Computed properties of CsTl2NbTeSe3 (Cm)

CsTl2NbTeSe3 was derived from Tl3NbS4 (I-43m) by replacing 33.3% of the Tl by Cs in an ordered pattern, then replacing S by Te, then replacing 75% of the Te by Se in an ordered pattern.

Structure relaxed by HSE06 in the program VASP. Also run on that structure: the hybrid SOGGA11-X (VASP). Relaxed separately: r2SCAN (VASP) and the machine-learned potential PET-OMat-S.

Computing times, on virtual CPUs of a shared Intel Xeon server
Method | k-points | One run
HSE06 (VASP) | 2×2×2 | 11 min on 2 CPUs
r2SCAN (VASP) | 5×5×5 | 3.5 min on 4 CPUs
SOGGA11-X (VASP) | 3×3×3 | 5.7 min on 16 CPUs
PET-OMat-S | n/a | under 1 s on 1 CPU
One run is the wall time to compute the 8-atom cell from scratch, at fixed geometry with those k-points, plus any analysis of its bands, orbitals and charges, which differs between methods. Semilocal runs correct the energies, forces and stresses of HSE06 (VASP) for a coarse k-mesh, and a single run's time leaves them out.

The SOGGA11-X k-mesh misses a band edge, which was reached by a step of 0.59 eV along the r2SCAN bands. Spin-orbit coupling is left out of the properties listed below, though the crystal holds Te and Tl. SOGGA11-X is a global hybrid GGA of the Minnesota family, with many parameters that were fitted to molecules. SOGGA11-X typically makes a semiconductor's gap 1.6 eV too wide. The HSE06 k-mesh is coarse, which can put its gap about 0.05 eV off.

The crystal is monoclinic (Cm). Its primitive cell in fractional coordinates:
a, b, c = 7.641, 7.432, 7.055 Å; α, β, γ = 111.9°, 113.08°, 106.49°
Se 0.3224 0.9774 0
Se 0.6893 0.6812 0.6423
Se 0.047 0.0388 0.3577
Te 0.9857 0.3566 0
Nb 0.0197 0.0132 0
Cs 0.5296 0.5182 0
Tl 0.4378 0.942 0.4693
Tl 0.9685 0.4726 0.5307

Property | Method and value
Band gap (eV) | HSE06 gives 2.24, r2SCAN gives 1.77, SOGGA11-X gives 3.77
Formation energy (eV/atom) | HSE06 gives −0.817, r2SCAN gives −0.866, PET-OMat-S gives −0.728
Volume per atom (Å³) | HSE06 gives 36.92, r2SCAN gives 36.22, PET-OMat-S gives 38.03
Bulk modulus (GPa) | PET-OMat-S gives 8
Harmonic-mean hole mass (m_e) | r2SCAN gives 0.50

In HSE06 the gap is direct; the conduction edge is mainly Nb d.

At 0 K, PET-OMat-S finds no imaginary vibration in a supercell of 64 atoms. Its HSE06 energy of mixing from CsTl2NbTe4 and CsTl2NbSe4 in the I-42m structure is −5 meV/atom.